Relaxed structures: GeSiN2O

The Si and Ge atoms of GeSiN2O were arranged in different patterns on the sites that they share. All patterns used one cell of 20 atoms with 8 of these sites, and the atoms and the lattice relaxed.

GeSiN2O (P1), P1 order with 71% unlike pairs, relaxed in PBEsol (Quantum ESPRESSO):
20
Lattice="-5.6482 0.0001 -0.0001 2.8237 4.5404 -4.9628 2.8241 -4.6042 -5.0209" pbc="T T T"
O 4.349 -0.111 -8.966
N -0.65 -1.976 -6.957
N 2.174 2.596 -6.928
N 2.054 -2.665 -6.838
N -0.77 1.907 -6.809
O 1.299 -0.095 -6.471
Ge -1.934 -2.988 -6.128
Si 0.846 -1.628 -6.148
Ge 0.89 1.584 -6.099
Si -1.978 2.945 -6.119
N 0.65 -1.96 -4.461
N -2.175 2.612 -4.432
N -2.054 -2.649 -4.342
N 0.77 1.923 -4.313
O -1.299 -0.079 -3.974
Si -0.846 -1.612 -3.652
Ge 1.934 -2.972 -3.632
Ge -0.891 1.6 -3.603
Si 1.978 2.961 -3.623
O -4.349 -0.063 -1.479

GeSiN2O (P1), P1 order with 64% unlike pairs, relaxed in PBEsol (Quantum ESPRESSO):
20
Lattice="-5.6497 -0.005 -0.0001 2.8287 4.5566 -4.9778 2.8208 -4.5848 -5.008" pbc="T T T"
O 4.411 -0.014 -8.839
N 2.05 -2.658 -6.851
N -0.65 -1.97 -6.932
N -0.763 1.945 -6.906
N 2.15 2.641 -6.849
O 1.287 -0.092 -6.415
Ge -1.953 -2.996 -6.136
Si 0.858 -1.64 -6.121
Ge 0.859 1.594 -6.096
Si -1.96 2.956 -6.137
N 0.742 -2.04 -4.443
N -2.163 2.674 -4.44
N -2.153 -2.705 -4.346
N 0.76 2.003 -4.323
O -1.33 0.005 -4.132
Si 1.947 -2.992 -3.622
Ge -0.858 -1.622 -3.648
Ge -0.893 1.639 -3.626
Si 1.991 3 -3.612
O -4.336 -0.076 -1.523

GeSiN2O (Cc), relaxed in PBEsol (Quantum ESPRESSO):
{"group": "Cc", "cell": {"a": 11.473, "b": 9.167, "c": 5.636, "beta": 119.41}, "sites": [["Ge", "4a", 0.108, 0.4215, 0.2049], ["Ge", "4a", 0.3667, 0.4228, 0.7708], ["N", "4a", 0.1884, 0.4599, 0.5683], ["N", "4a", 0.1904, 0.0352, 0.5641], ["N", "4a", 0.4297, 0.0371, 0.5538], ["N", "4a", 0.4494, 0.463, 0.5725], ["O", "4a", 0.149, 0.2403, 0.1699], ["O", "4a", 0.3977, 0.2387, 0.8766], ["Si", "4a", 0.1184, 0.0714, 0.215], ["Si", "4a", 0.3595, 0.0722, 0.7614]]}
